Crystal record: Cr2Ni3O8 (Cmce)

The starting structure is that of Zn3V2O8 (Cmce), with V replaced by Cr, and Zn replaced by Ni.

Method
VASP relaxed the atoms and the lattice in PBE+U, with PBE PAW potentials (O, Cr_pv, Ni_pv), a 520 eV cutoff, Gaussian smearing of 0.05 eV, U = 3.7 eV on Cr d, U = 6.2 eV on Ni d and 4×4×3 k-points along the computed cell's own vectors. r2SCAN was run once at that geometry, with no U, from the same starting spins. Its potential for Cr has the 3p shell in the core. The spins are collinear and spin–orbit coupling is left out, so no moment has an orbital part. An atom's moment is the part within a sphere round it, so the atoms' moments needn't add up to the cell's. In a test, such moments on V to Ni lay typically 0.2 to 0.4 μB from measured ordered moments. In a test, a search of spin orders like the one below ended with antiparallel spins for three in four known antiferromagnets, and with parallel ones for seven in eight ferromagnets.

Computing times, on virtual CPUs of a shared server
Method | k-points | Work | Runs | Total CPU time
PBE+U (VASP) | 4×4×3 | 1 cell of 26 atoms, relaxed | 12 | 11 h
r2SCAN (VASP) | 4×4×3 | 1 cell of 26 atoms, fixed geometry | 1 | 90 min
A total includes any relaxation, mostly from another method's geometry, and further runs for band edges, spin states, other properties or references, whose cells and meshes can differ.

In a metal, r2SCAN tends to overstate moments. The PBE+U formation energy is against the pure elements, each relaxed by the same method but with no U on Cr or Ni. It includes the fitted corrections of Wang et al. (2021) that the Materials Project uses: −0.687 eV for each O, −1.999 eV for each Cr and −2.541 eV for each Ni. In a test on known compounds, such values lay typically 0.05 eV per atom from measured enthalpies, and over 0.18 in one case of ten. It doesn't show whether the crystal is stable against other compounds.

Results
Property | Method and value
Net spin moment of the 26-atom cell | PBE+U gives 16.00 μB, r2SCAN gives 12.72 μB
Formation energy | PBE+U gives −1.491 eV/atom
Volume | PBE+U gives 10.91 Å³ per atom

In PBE+U the state given has parallel spins, and no gap or one of under 0.1 eV. Its spins started with sizes of 4 μB on Cr and 1 μB on Ni. The crystal was first relaxed from a start with parallel spins, and two other patterns of signs were then tried at that geometry. The first state is the one given. The nearest other had antiparallel spins that cancel, and lay 24 meV per atom of Cr or Ni above it. An order that wasn't tried may lie lower. The relaxation kept the symmetry of the atoms and their starting spins. Any distortions of under 0.02 Å were then averaged out. r2SCAN reached another spin state than PBE+U did.

Structure
The crystal is orthorhombic, Cmce (No. 64), with a = 5.981 Å, b = 11.470 Å, c = 8.269 Å. These and the sites are of the conventional cell, and the computed one has 26 atoms.

Element | Site | Position | Spin moment in PBE+U (μB) | Spin moment in r2SCAN (μB)
O | 16g | 0.2368, 0.3823, 0.0004 | −0.10 | −0.03
O | 8f | 0, 0.4978, 0.2534 | −0.03 | 0.06
O | 8f | 0, 0.2516, 0.2666 | −0.07 | 0.02
Cr | 8f | 0, 0.1245, 0.3801 | 1.67 | 1.25
Ni | 8e | 1/4, 0.3696, 1/4 | 1.75 | 1.59
Ni | 4a | 0, 0, 0 | 1.75 | 0.48